Relaxed structures: Cd4BeSTe4

In Cd4BeSTe4, a fraction x of the Cd atoms was replaced by Hg. Every composition used one cell of 20 atoms with 8 of these sites, and the atoms and the lattice relaxed.

Cd4BeSTe4 (Cm), relaxed in r2SCAN:
{"group": "Cm", "cell": {"a": 7.626, "b": 4.412, "c": 18.374, "beta": 97.91}, "sites": [["Be", "2a", 0.1978, 0, 0.5931], ["Cd", "2a", 0.0014, 0, 0.0049], ["Cd", "2a", 0.0964, 0.5, 0.7884], ["Cd", "2a", 0.2997, 0.5, 0.3992], ["Cd", "2a", 0.4073, 0, 0.2213], ["S", "2a", 0.4532, 0, 0.3602], ["Te", "2a", 0.0531, 0, 0.1589], ["Te", "2a", 0.1471, 0.5, 0.9424], ["Te", "2a", 0.2422, 0, 0.7265], ["Te", "2a", 0.3519, 0.5, 0.5551]]}

Cd4BeSTe4 (Cm), relaxed in PBEsol:
{"group": "Cm", "cell": {"a": 7.546, "b": 4.369, "c": 18.182, "beta": 97.89}, "sites": [["Be", "2a", 0.1976, 0, 0.5923], ["Cd", "2a", 0.0013, 0, 0.0049], ["Cd", "2a", 0.0965, 0.5, 0.7884], ["Cd", "2a", 0.2996, 0.5, 0.3993], ["Cd", "2a", 0.4075, 0, 0.2215], ["S", "2a", 0.4532, 0, 0.3607], ["Te", "2a", 0.0531, 0, 0.1589], ["Te", "2a", 0.1468, 0.5, 0.9423], ["Te", "2a", 0.2422, 0, 0.7262], ["Te", "2a", 0.3521, 0.5, 0.5555]]}

Cd4BeSTe4 (Cm), relaxed in HSE06:
{"group": "Cm", "cell": {"a": 7.628, "b": 4.404, "c": 18.393, "beta": 97.95}, "sites": [["Be", "2a", 0.1978, 0, 0.5933], ["Cd", "2a", 0.0016, 0, 0.0046], ["Cd", "2a", 0.096, 0.5, 0.7881], ["Cd", "2a", 0.3, 0.5, 0.3999], ["Cd", "2a", 0.4071, 0, 0.2211], ["S", "2a", 0.4534, 0, 0.3601], ["Te", "2a", 0.0529, 0, 0.1587], ["Te", "2a", 0.1474, 0.5, 0.9422], ["Te", "2a", 0.242, 0, 0.7263], ["Te", "2a", 0.3519, 0.5, 0.5557]]}

Cd3HgBeSTe4 (Pm), relaxed in PBEsol:
{"group": "Pm", "cell": {"a": 7.553, "b": 4.378, "c": 18.179, "beta": 97.87}, "sites": [["Be", "1a", 0.8026, 0, 0.4078], ["Be", "1b", 0.3021, 0.5, 0.4077], ["Cd", "1a", 0.2, 0, 0.6005], ["Cd", "1a", 0.4026, 0, 0.2111], ["Cd", "1a", 0.591, 0, 0.7775], ["Cd", "1a", 0.9986, 0, 0.9958], ["Cd", "1b", 0.4994, 0.5, 0.9954], ["Cd", "1b", 0.7009, 0.5, 0.6006], ["Hg", "1b", 0.0931, 0.5, 0.7793], ["Hg", "1b", 0.9044, 0.5, 0.2123], ["S", "1a", 0.5466, 0, 0.6386], ["S", "1b", 0.0469, 0.5, 0.6386], ["Te", "1a", 0.1476, 0, 0.4441], ["Te", "1a", 0.3533, 0, 0.0574], ["Te", "1a", 0.7558, 0, 0.2741], ["Te", "1a", 0.9443, 0, 0.8416], ["Te", "1b", 0.2603, 0.5, 0.2739], ["Te", "1b", 0.4492, 0.5, 0.8412], ["Te", "1b", 0.6478, 0.5, 0.4442], ["Te", "1b", 0.8535, 0.5, 0.0581]]}

Cd3HgBeSTe4 (Pm), relaxed in HSE06:
{"group": "Pm", "cell": {"a": 7.632, "b": 4.41, "c": 18.376, "beta": 97.95}, "sites": [["Be", "1a", 0.8028, 0, 0.4065], ["Be", "1b", 0.3017, 0.5, 0.4066], ["Cd", "1a", 0.1994, 0, 0.6003], ["Cd", "1a", 0.403, 0, 0.2114], ["Cd", "1a", 0.5919, 0, 0.778], ["Cd", "1a", 0.9984, 0, 0.996], ["Cd", "1b", 0.499, 0.5, 0.9957], ["Cd", "1b", 0.7005, 0.5, 0.6], ["Hg", "1b", 0.0939, 0.5, 0.7801], ["Hg", "1b", 0.9044, 0.5, 0.2123], ["S", "1a", 0.5463, 0, 0.6393], ["S", "1b", 0.0465, 0.5, 0.6397], ["Te", "1a", 0.1479, 0, 0.4441], ["Te", "1a", 0.3528, 0, 0.0576], ["Te", "1a", 0.7566, 0, 0.2736], ["Te", "1a", 0.9454, 0, 0.8416], ["Te", "1b", 0.2592, 0.5, 0.2737], ["Te", "1b", 0.4491, 0.5, 0.8414], ["Te", "1b", 0.6482, 0.5, 0.4438], ["Te", "1b", 0.8529, 0.5, 0.0584]]}

Cd3Hg5Be2S2Te8 (Pm), relaxed in PBEsol (doubtful: the k-mesh, or the interpolation on it, may be too coarse):
{"group": "Pm", "cell": {"a": 7.555, "b": 4.387, "c": 18.214, "beta": 97.78}, "sites": [["Be", "1a", 0.8037, 0, 0.4079], ["Be", "1b", 0.3004, 0.5, 0.4082], ["Cd", "1a", 0.2001, 0, 0.6021], ["Cd", "1a", 0.5926, 0, 0.7777], ["Cd", "1a", 0.9988, 0, 0.9956], ["Hg", "1a", 0.4036, 0, 0.2113], ["Hg", "1b", 0.0925, 0.5, 0.7786], ["Hg", "1b", 0.4993, 0.5, 0.9943], ["Hg", "1b", 0.6981, 0.5, 0.5983], ["Hg", "1b", 0.9046, 0.5, 0.2117], ["S", "1a", 0.5442, 0, 0.6397], ["S", "1b", 0.048, 0.5, 0.639], ["Te", "1a", 0.1472, 0, 0.4447], ["Te", "1a", 0.3532, 0, 0.0581], ["Te", "1a", 0.7583, 0, 0.2742], ["Te", "1a", 0.9458, 0, 0.842], ["Te", "1b", 0.259, 0.5, 0.2746], ["Te", "1b", 0.449, 0.5, 0.8411], ["Te", "1b", 0.6467, 0.5, 0.4424], ["Te", "1b", 0.8549, 0.5, 0.0584]]}

Cd3Hg5Be2S2Te8 (Pm), relaxed in HSE06:
{"group": "Pm", "cell": {"a": 7.643, "b": 4.417, "c": 18.355, "beta": 97.93}, "sites": [["Be", "1a", 0.8046, 0, 0.4064], ["Be", "1b", 0.2996, 0.5, 0.4065], ["Cd", "1a", 0.1994, 0, 0.6016], ["Cd", "1a", 0.5938, 0, 0.7789], ["Cd", "1a", 0.9989, 0, 0.9964], ["Hg", "1a", 0.4038, 0, 0.2115], ["Hg", "1b", 0.0939, 0.5, 0.7803], ["Hg", "1b", 0.4989, 0.5, 0.9953], ["Hg", "1b", 0.6978, 0.5, 0.5968], ["Hg", "1b", 0.9043, 0.5, 0.2118], ["S", "1a", 0.5445, 0, 0.6403], ["S", "1b", 0.0472, 0.5, 0.6401], ["Te", "1a", 0.1476, 0, 0.4443], ["Te", "1a", 0.3529, 0, 0.0581], ["Te", "1a", 0.7579, 0, 0.2736], ["Te", "1a", 0.9467, 0, 0.8421], ["Te", "1b", 0.2582, 0.5, 0.2736], ["Te", "1b", 0.4491, 0.5, 0.8417], ["Te", "1b", 0.6476, 0.5, 0.4424], ["Te", "1b", 0.8534, 0.5, 0.0583]]}

CdHg3BeSTe4 (Pm), relaxed in PBEsol (doubtful: the k-mesh, or the interpolation on it, may be too coarse):
{"group": "Pm", "cell": {"a": 7.561, "b": 4.391, "c": 18.214, "beta": 97.8}, "sites": [["Be", "1a", 0.802, 0, 0.408], ["Be", "1b", 0.3019, 0.5, 0.408], ["Cd", "1b", 0.0921, 0.5, 0.7778], ["Cd", "1b", 0.4988, 0.5, 0.9961], ["Hg", "1a", 0.2007, 0, 0.5996], ["Hg", "1a", 0.4041, 0, 0.2119], ["Hg", "1a", 0.5909, 0, 0.7792], ["Hg", "1a", 0.9993, 0, 0.9939], ["Hg", "1b", 0.7002, 0.5, 0.5997], ["Hg", "1b", 0.9037, 0.5, 0.211], ["S", "1a", 0.5474, 0, 0.6401], ["S", "1b", 0.0473, 0.5, 0.6398], ["Te", "1a", 0.1468, 0, 0.4431], ["Te", "1a", 0.3545, 0, 0.0586], ["Te", "1a", 0.7589, 0, 0.2743], ["Te", "1a", 0.948, 0, 0.8409], ["Te", "1b", 0.2581, 0.5, 0.2743], ["Te", "1b", 0.445, 0.5, 0.8427], ["Te", "1b", 0.6468, 0.5, 0.443], ["Te", "1b", 0.8536, 0.5, 0.0579]]}

CdHg3BeSTe4 (Pm), relaxed in HSE06 (doubtful: the k-mesh, or the interpolation on it, may be too coarse):
{"group": "Pm", "cell": {"a": 7.651, "b": 4.422, "c": 18.333, "beta": 97.98}, "sites": [["Be", "1a", 0.8022, 0, 0.4063], ["Be", "1b", 0.302, 0.5, 0.4063], ["Cd", "1b", 0.0929, 0.5, 0.7793], ["Cd", "1b", 0.4983, 0.5, 0.9967], ["Hg", "1a", 0.2003, 0, 0.598], ["Hg", "1a", 0.4041, 0, 0.2118], ["Hg", "1a", 0.594, 0, 0.7816], ["Hg", "1a", 0.9992, 0, 0.9955], ["Hg", "1b", 0.6981, 0.5, 0.5979], ["Hg", "1b", 0.9038, 0.5, 0.2109], ["S", "1a", 0.5469, 0, 0.6411], ["S", "1b", 0.0463, 0.5, 0.6404], ["Te", "1a", 0.1477, 0, 0.4431], ["Te", "1a", 0.3534, 0, 0.0586], ["Te", "1a", 0.7585, 0, 0.2736], ["Te", "1a", 0.949, 0, 0.8418], ["Te", "1b", 0.2577, 0.5, 0.2737], ["Te", "1b", 0.4457, 0.5, 0.8424], ["Te", "1b", 0.6475, 0.5, 0.443], ["Te", "1b", 0.8525, 0.5, 0.0578]]}

Hg4BeSTe4 (Cm), relaxed in r2SCAN (doubtful: the k-mesh, or the interpolation on it, may be too coarse):
{"group": "Cm", "cell": {"a": 7.635, "b": 4.436, "c": 18.425, "beta": 97.77}, "sites": [["Be", "2a", 0.3015, 0.5, 0.407], ["Hg", "2a", 0.0916, 0.5, 0.7787], ["Hg", "2a", 0.2004, 0, 0.599], ["Hg", "2a", 0.4036, 0, 0.2115], ["Hg", "2a", 0.4991, 0.5, 0.9949], ["S", "2a", 0.0478, 0.5, 0.6403], ["Te", "2a", 0.1466, 0, 0.4434], ["Te", "2a", 0.2581, 0.5, 0.2742], ["Te", "2a", 0.3541, 0, 0.0587], ["Te", "2a", 0.4471, 0.5, 0.8423]]}

Hg4BeSTe4 (Cm), relaxed in PBEsol (doubtful: the k-mesh, or the interpolation on it, may be too coarse):
{"group": "Cm", "cell": {"a": 7.565, "b": 4.396, "c": 18.236, "beta": 97.77}, "sites": [["Be", "2a", 0.3018, 0.5, 0.4078], ["Hg", "2a", 0.0916, 0.5, 0.7785], ["Hg", "2a", 0.2003, 0, 0.5991], ["Hg", "2a", 0.404, 0, 0.2117], ["Hg", "2a", 0.499, 0.5, 0.995], ["S", "2a", 0.0474, 0.5, 0.6397], ["Te", "2a", 0.1466, 0, 0.4428], ["Te", "2a", 0.2585, 0.5, 0.2744], ["Te", "2a", 0.354, 0, 0.0587], ["Te", "2a", 0.4469, 0.5, 0.8422]]}

Hg4BeSTe4 (Cm), relaxed in HSE06 (doubtful: the k-mesh, or the interpolation on it, may be too coarse):
{"group": "Cm", "cell": {"a": 7.661, "b": 4.429, "c": 18.293, "beta": 98.07}, "sites": [["Be", "2a", 0.1996, 0, 0.5937], ["Hg", "2a", 0.0007, 0, 0.0041], ["Hg", "2a", 0.0977, 0.5, 0.7888], ["Hg", "2a", 0.3012, 0.5, 0.402], ["Hg", "2a", 0.4023, 0, 0.2189], ["S", "2a", 0.4545, 0, 0.3595], ["Te", "2a", 0.0495, 0, 0.1579], ["Te", "2a", 0.147, 0.5, 0.942], ["Te", "2a", 0.2435, 0, 0.7264], ["Te", "2a", 0.354, 0.5, 0.5568]]}
